Computed properties of MgY2SnS6 (P-6m2)

MgY2SnS6 was derived from MgY2GeS6 (P-6m2; itself made from YMnO3 by substitution) by replacing Ge by Sn.

The geometry is from PBE (GPAW, 550 eV cutoff) under symmetry constraints. Values from the machine-learned potential PET-OMat-S follow a separate relaxation.

Computing times, on virtual CPUs of a shared server
Method | k-points | One run
PBE (GPAW) | 8×8×2 | 2.8 min on 2 CPUs
r2SCAN (VASP) | 8×8×2 | not given
HSE06 (VASP) | 5×5×1 | not given
PET-OMat-S | n/a | under 1 s on 1 CPU
One run is the wall time to compute the 10-atom cell from scratch, at fixed geometry with those k-points, plus any analysis of its bands, orbitals and charges, which differs between methods.

A machine-learned potential finds that this structure, once disturbed, distorts and gains at least 55 meV per atom. The formation energy's elemental references include the S8 molecule.

The crystal is hexagonal (P-6m2). Its primitive cell in fractional coordinates:
a, b, c = 4.406, 4.406, 14.635 Å; α, β, γ = 90°, 90°, 120°
Mg 0.6667 0.3333 0.5
S 0.3333 0.6667 0.1697
S 0.6667 0.3333 0.6715
S 0.6667 0.3333 0.3285
S 0.3333 0.6667 0.8303
S 0 0 0
S 0 0 0.5
Sn 0.3333 0.6667 0
Y 0 0 0.272
Y 0 0 0.728

Y has 7 S at 2.68 to 3.34 Å; Mg has 5 S at 2.51 to 2.54 Å; Sn has 5 S at 2.48 to 2.54 Å.

Property | Method and value
Formation energy (eV/atom) | PBE gives −1.300, PET-OMat-S gives −1.279
Volume per atom (Å³) | PBE gives 24.61, PET-OMat-S gives 24.67
Bulk modulus (GPa) | PET-OMat-S gives 63

It has no band gap in PBE.

At 0 K, PET-OMat-S finds it unstable, with imaginary vibration at the zone centre (down to 115i cm⁻¹).